Relaxed structures: Y2Ni4CuP3

One point defect at a time was put into Y2Ni4CuP3: P vacancy (5-fold site); Cu-on-Ni antisite (site 3 of 3); Y-on-Cu antisite. The perfect cell has 40 atoms. Its lattice was held, and the atoms relaxed.

A neutral P vacancy (5-fold site) in Y2Ni4CuP3 (P-4m2), 40-atom cell, relaxed in r2SCAN:
39
Lattice="7.8153 0 0 0 -7.8153 0 3.9077 3.9077 -9.2319" pbc="T T T"
P 5.875 -3.906 -8.059
P 9.756 -3.906 -8.059
P 5.875 -0.001 -8.059
P 9.756 -0.001 -8.059
Y 3.908 -1.954 -7.091
Y 7.815 -1.954 -6.958
Y 3.908 1.954 -6.993
Y 7.815 1.954 -7.002
Ni 5.87 -3.785 -5.793
Ni 9.761 -3.785 -5.793
Ni 5.87 -0.122 -5.793
Ni 9.761 -0.122 -5.793
P 7.815 -3.958 -4.684
P 3.908 -3.929 -4.701
P 3.908 0.022 -4.701
P 7.815 0.05 -4.684
Cu 5.905 1.954 -4.738
Cu 9.725 1.954 -4.738
Cu 2.665 -1.954 -4.267
Cu 5.15 -1.954 -4.267
Ni 7.815 -1.954 -3.706
Ni 3.908 -5.861 -3.539
Ni 7.815 -5.862 -3.437
Y 1.936 -3.928 -2.353
Y 5.879 -3.928 -2.353
Y 1.936 0.02 -2.353
Y 5.879 0.02 -2.353
Ni 3.908 -1.954 -1.76
P 7.815 -1.954 -1.354
P 3.908 -5.861 -1.296
P 7.815 -5.861 -1.217
Ni 2.004 -5.862 -0.067
Ni 5.812 -5.862 -0.067
Ni 3.908 -3.877 -0.081
Ni 1.972 -1.954 -0.069
Ni 5.843 -1.954 -0.069
Ni 3.908 -0.031 -0.081
Ni 7.815 -3.84 -0.049
Ni 7.815 -0.068 -0.049

A neutral P vacancy (5-fold site) in Y2Ni4CuP3 (P-4m2), 40-atom cell, relaxed in PBEsol:
39
Lattice="7.7541 0 0 0 -7.7541 0 3.8771 3.8771 -9.1965" pbc="T T T"
P 5.829 -3.878 -8.026
P 9.679 -3.878 -8.026
P 5.829 0.001 -8.026
P 9.679 0.001 -8.026
Y 3.877 -1.939 -7.057
Y 3.877 1.939 -6.963
Y 7.754 1.939 -6.97
Y 7.754 -1.939 -6.944
Ni 5.824 -3.741 -5.776
Ni 9.684 -3.741 -5.776
Ni 5.824 -0.136 -5.776
Ni 9.684 -0.136 -5.776
P 3.877 -3.9 -4.674
P 7.754 -3.936 -4.665
P 3.877 0.023 -4.674
P 7.754 0.059 -4.665
Cu 5.858 1.939 -4.728
Cu 9.65 1.939 -4.728
Cu 2.634 -1.939 -4.237
Cu 5.12 -1.939 -4.237
Ni 7.754 -1.939 -3.695
Ni 3.877 -5.816 -3.509
Ni 7.754 -5.816 -3.41
Y 1.918 -3.905 -2.345
Y 5.836 -3.905 -2.345
Y 1.918 0.028 -2.345
Y 5.836 0.028 -2.345
Ni 3.877 -1.939 -1.797
P 7.754 -1.939 -1.358
P 3.877 -5.816 -1.282
P 7.754 -5.816 -1.206
Ni 1.981 -5.816 -0.061
Ni 5.773 -5.816 -0.061
Ni 3.877 -3.836 -0.083
Ni 1.96 -1.939 -0.076
Ni 5.794 -1.939 -0.076
Ni 3.877 -0.041 -0.083
Ni 7.754 -3.813 -0.049
Ni 7.754 -0.064 -0.049

A neutral Cu-on-Ni antisite (site 3 of 3) in Y2Ni4CuP3 (P-4m2), 40-atom cell, relaxed in r2SCAN:
40
Lattice="7.8153 0 0 0 -7.8153 0 3.9077 3.9077 -9.2319" pbc="T T T"
Ni 7.815 -3.888 -9.227
Ni 7.815 -0.02 -9.227
Ni 5.84 1.954 -9.222
Ni 9.79 1.954 -9.222
P 5.863 -3.904 -8.011
P 9.768 -3.904 -8.011
P 5.863 -0.003 -8.011
P 9.768 -0.003 -8.011
Y 3.908 -1.954 -6.964
Y 3.908 1.954 -6.955
Y 7.815 -1.954 -6.934
Y 7.815 1.954 -6.946
Ni 5.866 -3.905 -5.811
Ni 9.765 -3.905 -5.811
Ni 5.866 -0.003 -5.811
Ni 9.765 -0.003 -5.811
P 3.908 -3.94 -4.649
P 7.815 -3.911 -4.621
Cu 1.977 -1.954 -4.613
Cu 5.838 -1.954 -4.613
P 3.908 0.032 -4.649
P 7.815 0.004 -4.621
Cu 1.956 1.954 -4.623
Cu 5.859 1.954 -4.623
Ni 3.908 -5.862 -3.421
Ni 7.815 -5.861 -3.433
Cu 3.908 -1.954 -3.37
Ni 7.815 -1.954 -3.447
Y 1.941 -3.919 -2.286
Y 5.874 -3.919 -2.286
Y 1.941 0.012 -2.286
Y 5.874 0.012 -2.286
P 3.908 -5.861 -1.222
P 7.815 -5.861 -1.22
P 7.815 -1.954 -1.235
P 3.908 -1.954 -1.14
Ni 1.959 -5.861 -0.004
Ni 5.857 -5.861 -0.004
Ni 0 -3.9 -0.001
Ni 0 -0.008 -0.001

A neutral Cu-on-Ni antisite (site 3 of 3) in Y2Ni4CuP3 (P-4m2), 40-atom cell, relaxed in PBEsol:
40
Lattice="7.7541 0 0 0 -7.7541 0 3.8771 3.8771 -9.1965" pbc="T T T"
Ni 7.754 -3.857 -9.19
Ni 7.754 -0.02 -9.19
Ni 5.793 1.939 -9.187
Ni 9.715 1.939 -9.187
P 5.816 -3.874 -7.981
P 9.692 -3.874 -7.981
P 5.816 -0.003 -7.981
P 9.692 -0.003 -7.981
Y 3.877 -1.939 -6.937
Y 7.754 -1.939 -6.904
Y 3.877 1.939 -6.926
Y 7.754 1.939 -6.92
Ni 5.82 -3.874 -5.797
Ni 9.689 -3.874 -5.797
Ni 5.82 -0.003 -5.797
Ni 9.689 -0.003 -5.797
P 3.877 -3.905 -4.629
P 7.754 -3.882 -4.604
Cu 1.97 -1.939 -4.594
Cu 5.784 -1.939 -4.594
P 3.877 0.028 -4.629
P 7.754 0.005 -4.604
Cu 5.815 1.939 -4.606
Cu 9.693 1.939 -4.606
Ni 3.877 -5.816 -3.403
Ni 7.754 -5.816 -3.409
Ni 7.754 -1.939 -3.433
Cu 3.877 -1.939 -3.34
Y 1.927 -3.888 -2.278
Y 5.828 -3.888 -2.278
Y 1.927 0.011 -2.278
Y 5.828 0.011 -2.278
P 3.877 -5.816 -1.22
P 7.754 -5.816 -1.215
P 7.754 -1.939 -1.235
P 3.877 -1.939 -1.131
Ni 1.942 -5.816 -0.003
Ni 5.812 -5.816 -0.003
Ni 7.754 -3.87 -0.002
Ni 7.754 -0.007 -0.002

A neutral Y-on-Cu antisite in Y2Ni4CuP3 (P-4m2), 40-atom cell, relaxed in r2SCAN:
{"group": "I-4m2", "cell": {"a": 7.815, "c": 18.464}, "sites": [["Cu", "2c", 0, 0.5, 0.25], ["Cu", "4e", 0, 0, 0.2465], ["Ni", "2a", 0, 0, 0], ["Ni", "2b", 0, 0, 0.5], ["Ni", "4f", 0, 0.5, 0.5009], ["Ni", "8g", 0.2463, 0.2463, 0.5], ["Ni", "8i", 0, 0.2337, 0.6808], ["Ni", "8i", 0, 0.2522, 0.1843], ["P", "8h", 0.2459, 0.2541, 0.25], ["P", "8i", 0, 0.2514, 0.5645], ["P", "8i", 0, 0.252, 0.065], ["Y", "2d", 0, 0.5, 0.75], ["Y", "8i", 0, 0.2391, 0.8818], ["Y", "8i", 0, 0.2546, 0.377]]}

A neutral Y-on-Cu antisite in Y2Ni4CuP3 (P-4m2), 40-atom cell, relaxed in PBEsol:
{"group": "I-4m2", "cell": {"a": 7.754, "c": 18.393}, "sites": [["Cu", "2c", 0, 0.5, 0.25], ["Cu", "4e", 0, 0, 0.2461], ["Ni", "2a", 0, 0, 0], ["Ni", "2b", 0, 0, 0.5], ["Ni", "4f", 0, 0.5, 0.5008], ["Ni", "8g", 0.2472, 0.2472, 0.5], ["Ni", "8i", 0, 0.2341, 0.6809], ["Ni", "8i", 0, 0.2526, 0.1836], ["P", "8h", 0.2453, 0.2547, 0.25], ["P", "8i", 0, 0.2514, 0.5645], ["P", "8i", 0, 0.2518, 0.065], ["Y", "2d", 0, 0.5, 0.75], ["Y", "8i", 0, 0.2398, 0.8812], ["Y", "8i", 0, 0.2541, 0.3771]]}
